Crystal record: ZrNi6Ge6 (P6/mmm)

The starting structure is that of TiCo6Ge6 (P6/mmm), with Co replaced by Ni, and Ti replaced by Zr.

VASP relaxed the atoms and the lattice in PBE, with PBE PAW potentials (Ni_pv, Ge_d, Zr_sv), a 520 eV cutoff, Gaussian smearing of 0.1 eV and 6×6×4 k-points along the computed cell's own vectors. The spins are collinear and spin–orbit coupling is left out, so no moment has an orbital part. An atom's moment is the part within a sphere round it, so the atoms' moments needn't add up to the cell's.

Computing times, on virtual CPUs of a shared server
Method | k-points | Work | Runs | Total CPU time
PBE (VASP) | 6×6×4 | 1 cell of 13 atoms, relaxed | 5 | 4.4 h
A total includes any relaxation, mostly from another method's geometry, and further runs for band edges, spin states, other properties or references, whose cells and meshes can differ.

The PBE formation energy is against the pure elements, each relaxed by the same method, and has no fitted corrections. In a test on known compounds, such values lay typically 0.05 eV per atom from measured enthalpies, and over 0.18 in one case of ten. It doesn't show whether the crystal is stable against other compounds.

The crystal is hexagonal, P6/mmm (No. 191), with a = 5.111 Å, c = 7.828 Å. These and the sites are of the conventional cell, and the computed one has 13 atoms.

Element | Site | Position | Spin moment in PBE (μB)
Ni | 6i | 0, 1/2, 0.2496 | 0.00
Ge | 2c | 1/3, 2/3, 0 | 0.00
Ge | 2d | 1/3, 2/3, 1/2 | 0.00
Ge | 2e | 0, 0, 0.3404 | 0.00
Zr | 1a | 0, 0, 0 | 0.00

Property | Method and value
Net spin moment of the 13-atom cell | PBE gives 0.00 μB
Formation energy | PBE gives −0.369 eV/atom
Volume | PBE gives 13.63 Å³ per atom

In PBE the state given has no atom with a moment of 0.1 μB or more, and no gap or one of under 0.1 eV. Its spins started with sizes of 1.5 μB on Ni. The crystal was first relaxed from a start with parallel spins, and two other patterns of signs were then tried at that geometry. Both ended with much the same moments as the first. An order that wasn't tried may lie lower. The relaxation kept the symmetry of the atoms and their starting spins. Any distortions of under 0.02 Å were then averaged out.